Computed properties of Cs4PdNiBi4 (C2/m)

This crystal was built from Cs4PdNiAs4 (C2/m; itself made from Cs2PdBi2 by substitution) by replacing As by Bi.

Method
We optimised the atoms and lattice with plane-wave PBEsol in VASP, keeping the symmetry. We then ran the hybrid HSE06 (VASP) and LAK (VASP) on the result. For comparison we relaxed it with the machine-learned potential PET-OMat-S.

Computing times, on virtual CPUs of a shared server
Method | k-points | One run
PBEsol (VASP) | 4×4×4 | 1.9 min on 4 CPUs
LAK (VASP) | 4×4×4 | 16 min on 2 CPUs
HSE06 (VASP) | 2×2×2 | 13 min on 4 CPUs
PET-OMat-S | n/a | under 1 s on 1 CPU
One run is the wall time to compute the 10-atom cell from scratch, at fixed geometry with those k-points, plus any analysis of its bands, orbitals and charges, which differs between methods.

The properties listed below are for a state with no moment on Ni. Spin-orbit coupling is left out of the properties listed below, though the crystal holds Bi.

Properties
Band gap (eV): PBEsol gives 0.15, HSE06 gives 0.89, LAK gives 0.37
Formation energy (eV/atom): PBEsol gives −0.323, PET-OMat-S gives −0.291
Volume per atom (Å³): PBEsol gives 38.64, PET-OMat-S gives 42.48
Bulk modulus (GPa): PET-OMat-S gives 12

Stability
At 0 K, PET-OMat-S finds a vibration that is very soft or unstable.

Structure
{"space_group": "C2/m (No. 12)", "abc_angstrom": [14.883, 7.654, 6.787], "angles": [90, 91.3, 90], "sites": [["Ni", "2c", 0, 0, 0.5], ["Bi", "8j", 0.4043, 0.3064, 0.2637], ["Pd", "2a", 0, 0, 0], ["Cs", "4i", 0.6111, 0, 0.2396], ["Cs", "4i", 0.195, 0, 0.2483]]}